Crystal record: TiSn2PtSe8 (Cm)

The starting structure is that of SnSe2 (P-3m1), with 1/4 of the Sn replaced by Pt and 1/4 of the Sn replaced by Ti in one ordered arrangement.

Method
VASP relaxed the cell in r2SCAN+rVV10, with PBE PAW potentials (Ti_sv, Se, Sn_d, Pt), a 450 eV cutoff, Gaussian smearing of 0.1 eV. A copy was also relaxed with rev-vdW-DF2 (VASP).

Computing times, on virtual CPUs of a shared Intel Xeon server
Method | k-points | One run
r2SCAN+rVV10 (VASP) | 8×5×8 | 6.4 min on 16 CPUs
rev-vdW-DF2 (VASP) | 8×5×8 | 3.2 min on 16 CPUs
SCAN+rVV10 (VASP) | 8×5×8 | 6.4 min on 8 CPUs
HSE06 (VASP) | 4×3×4 | 38 min on 16 CPUs
One run is the wall time to compute the 12-atom cell from scratch, at fixed geometry with those k-points, plus any analysis of its bands, orbitals and charges, which differs between methods.

The density of states is a broadened average over interpolated bands, and can be 20% or more from the value at the Fermi level itself.

Structure
The crystal is monoclinic (Cm). Its primitive cell in POSCAR format:
TiSn2PtSe8
1.0
0 3.746 0
-1.6315 0 6.3513
12.2047 -1.873 -0.2454
Ti Se Sn Pt
1 8 2 1
Direct
0.252 0.2534 0.504
0.1837 0.5016 0.3675
0.5588 0.2036 0.1176
0.6876 0.0431 0.3751
0.0637 0.7503 0.1275
0.9367 0.245 0.8733
0.3141 0.9949 0.6282
0.4409 0.7894 0.8819
0.8145 0.4724 0.6289
0.5003 0.4981 0.0005
0.7478 0.7514 0.4957
0.9999 0.9967 0.9998

Properties
Property | r2SCAN+rVV10 | rev-vdW-DF2
Formation energy (eV/atom) | −0.633 | −0.531
Volume per atom (Å³) | 24.07 | 23.71
Density of states within 0.4 eV of E_F (states/eV per atom) | 0.24 | 0.33

It has no band gap in r2SCAN+rVV10, and the states at the Fermi level are mainly Se p.